Crystal record: NaGaAsH (P63mc)

This crystal was built from NaAlPH (P63mc) by replacing Al by Ga, then replacing P by As.

The geometry is from r2SCAN (VASP, 520 eV cutoff) under symmetry constraints. Single-point runs followed with the hybrid HSE06 (VASP). Values from PBEsol (VASP) and the machine-learned potential SevenNet-l3i5 follow a separate relaxation.

Computing times, on virtual CPUs of a shared AMD EPYC server
Method | k-points | One run
r2SCAN (VASP) | 8×8×2 | not given
PBEsol (VASP) | 8×8×2 | not given
SCAN (GPAW) | 8×8×2 | 2 min on 2 CPUs
DSH (VASP) | 4×4×1 | not given
HSE06 (VASP) | 4×4×1 | not given
HSE06+BSE (VASP) | 10×10×3 | not given
SevenNet-l3i5 | n/a | under 1 s on 1 CPU
One run is the wall time to compute the 8-atom cell from scratch, at fixed geometry with those k-points, plus any analysis of its bands, orbitals and charges, which differs between methods. One run of DSH (VASP) leaves out the run for its permittivity. The time of a method with +BSE in its name includes its semilocal bands and screening, but not the run whose gap it borrows.

Optical values are for the mean permittivity over polarisations, from direct transitions, broadened by 0.1 eV or more, and lack excitons, local fields and phonons. They have a k-mesh of their own (16×16×4), which can leave them a few per cent off. For HSE06 they come from the transitions of r2SCAN, all moved by the difference between the direct gaps, which can jump by a few tenths of an eV where that gap changes its k-point or its bands. The onset of absorption is not the band gap. In tests on known crystals, it was typically 23% too low in PBEsol and 8% too low in r2SCAN, but 9% too high with the hybrid HSE06. In tests on transparent crystals, the index at 589 nm was typically 11% too high in PBEsol and 6% too high in r2SCAN, and 3 or 4% off with the hybrid HSE06. In tests on known crystals, the index and extinction at 193 nm were typically 0.1 off, and at times 0.6. A method whose gap is too narrow can find absorption in a crystal that is really transparent at that wavelength.

Property | r2SCAN | HSE06 | PBEsol | SevenNet-l3i5
Band gap (eV) | 1.80 | 2.24 | 1.26 | n/a
Formation energy (eV/atom) | −0.457 | n/a | −0.336 | −0.328
Volume per atom (Å³) | 18.33 | n/a | 18.26 | 19.22
Onset of strong absorption (10 per μm), in eV | 2.73 | 2.87 | 2.42 | n/a
Reflectance at 589 nm (%) | 27.1 | 24.3 | 30.8 | n/a
Refractive index at 589 nm | 3.15 | 2.94 | 3.44 | n/a
Extinction coefficient at 193 nm | 1.99 | 1.79 | 2.34 | n/a
Bulk modulus (GPa) | n/a | n/a | n/a | 33
Harmonic-mean electron mass (m_e) | 0.107 | n/a | 0.084 | n/a
Harmonic-mean hole mass (m_e) | 0.22 | n/a | 0.19 | n/a

In r2SCAN the gap is direct; the valence edge is mainly As p and Ga p; the conduction edge is mainly Ga s and As s.

At 0 K, PBEsol finds no imaginary vibration at the zone centre.

{"space_group": "P63mc (No. 186)", "abc_angstrom": [3.968, 3.968, 10.758], "angles": [90, 90, 120], "sites": [["H", "2a", 0, 0, 0.0793], ["Na", "2b", 0.3333, 0.6667, 0.0071], ["Ga", "2a", 0, 0, 0.2312], ["As", "2b", 0.3333, 0.6667, 0.313]]}

Na has 3 H at 2.42 Å; Ga has 3 As at 2.45 and 1 H at 1.63 Å.